Relaxed structures: CoPt4Pd

In CoPt4Pd, a fraction x of the Pt atoms was replaced by Ni. Every composition used one cell of 12 atoms with 8 of these sites, and the atoms and the lattice relaxed.

Co2NiPt7Pd2 (I4mm), spin-polarized, relaxed in PBEsol:
{"group": "I4mm", "cell": {"a": 3.822, "c": 22.842}, "sites": [["Co", "2a", 0, 0, 0.0015], ["Co", "2a", 0, 0, 0.5015], ["Ni", "2a", 0, 0, 0.1631], ["Pd", "4b", 0, 0.5, 0.2466], ["Pt", "2a", 0, 0, 0.3351], ["Pt", "2a", 0, 0, 0.6642], ["Pt", "2a", 0, 0, 0.834], ["Pt", "4b", 0, 0.5, 0.0793], ["Pt", "4b", 0, 0.5, 0.4244]]}

CoNi2Pt2Pd (I-4m2), spin-polarized, relaxed in PBEsol:
{"group": "I-4m2", "cell": {"a": 3.687, "c": 22.563}, "sites": [["Co", "2a", 0, 0, 0], ["Co", "2b", 0, 0, 0.5], ["Ni", "4e", 0, 0, 0.1615], ["Ni", "4f", 0, 0.5, 0.5777], ["Pd", "2c", 0, 0.5, 0.25], ["Pd", "2d", 0, 0.5, 0.75], ["Pt", "4e", 0, 0, 0.338], ["Pt", "4f", 0, 0.5, 0.0771]]}

Co2Ni7PtPd2 (I4mm), spin-polarized, relaxed in PBEsol:
{"group": "I4mm", "cell": {"a": 3.613, "c": 21.295}, "sites": [["Co", "4b", 0, 0.5, 0.4955], ["Ni", "2a", 0, 0, 0.4186], ["Ni", "2a", 0, 0, 0.5788], ["Ni", "2a", 0, 0, 0.9183], ["Ni", "4b", 0, 0.5, 0.164], ["Ni", "4b", 0, 0.5, 0.3405], ["Pd", "2a", 0, 0, 0.2525], ["Pd", "2a", 0, 0, 0.7522], ["Pt", "2a", 0, 0, 0.0798]]}

CoNi4Pd (P4/mmm), spin-polarized, relaxed in r2SCAN:
{"group": "P4/mmm", "cell": {"a": 2.536, "c": 10.607}, "sites": [["Co", "1a", 0, 0, 0], ["Ni", "2g", 0, 0, 0.3193], ["Ni", "2h", 0.5, 0.5, 0.1601], ["Pd", "1d", 0.5, 0.5, 0.5]]}

CoNi4Pd (P4/mmm), spin-polarized, relaxed in PBEsol:
{"group": "P4/mmm", "cell": {"a": 2.527, "c": 10.489}, "sites": [["Co", "1a", 0, 0, 0], ["Ni", "2g", 0, 0, 0.3187], ["Ni", "2h", 0.5, 0.5, 0.1585], ["Pd", "1d", 0.5, 0.5, 0.5]]}
